Sr4Au2O (I4/mmm)

Sr4Au2O was modelled from Ba4Au2O (I4/mmm) by replacing Ba by Sr.

r2SCAN: meta-GGA DFT (VASP), gave the structure
HSE06: hybrid DFT (VASP), at the r2SCAN geometry
PBEsol: plane-wave DFT (VASP), relaxed for itself
MACE-MPA-0: machine-learned potential, relaxed for itself

Computing times, on virtual CPUs of a shared Intel Xeon server
Method | k-points | One run
r2SCAN (VASP) | 7×7×7 | not given
r2SCAN (GPAW) | 7×7×7 | 14 min on 8 CPUs
PBEsol (VASP) | 7×7×7 | not given
TM (VASP) | 7×7×7 | not given
revTPSS (VASP) | 7×7×7 | not given
HSE06 (VASP) | 6×6×6 | not given
MACE-MPA-0 | n/a | under 1 s on 1 CPU
One run is the wall time to compute the 7-atom cell from scratch, at fixed geometry with those k-points, plus any analysis of its bands, orbitals and charges, which differs between methods. HSE06 (VASP) takes its exact exchange from every second k-point along each axis.

HSE06 tends to make a metal's bands too wide and its moments too large, so a GGA is often nearer to measurement. The density of states is a broadened average over interpolated bands, and can be 20% or more from the value at the Fermi level itself.

The crystal is tetragonal (I4/mmm). Its primitive cell in POSCAR format:
Sr4Au2O
1.0
0 -4.9666 0
-4.9666 0 0
2.4833 -2.4833 -8.1274
O Sr Au
1 4 2
Direct
0 0 0
0.5 0 0
0 0.5 0
0.1744 0.8256 0.6513
0.8256 0.1744 0.3487
0.368 0.632 0.264
0.632 0.368 0.736

At 0 K, MACE-MPA-0 finds it unstable, with imaginary vibration at the zone centre (down to 62i cm⁻¹).

Property | r2SCAN | HSE06 | PBEsol | MACE-MPA-0
Formation energy (eV/atom) | −1.291 | n/a | −1.176 | −1.207
Volume per atom (Å³) | 28.64 | n/a | 27.75 | 29.55
Bulk modulus (GPa) | n/a | n/a | n/a | 35
Density of states within 0.4 eV of E_F (states/eV per atom) | 0.48 | 0.33 | 0.52 | n/a

It has no band gap in r2SCAN, and the states at the Fermi level are mainly Au p and Sr d. It has none in HSE06 either.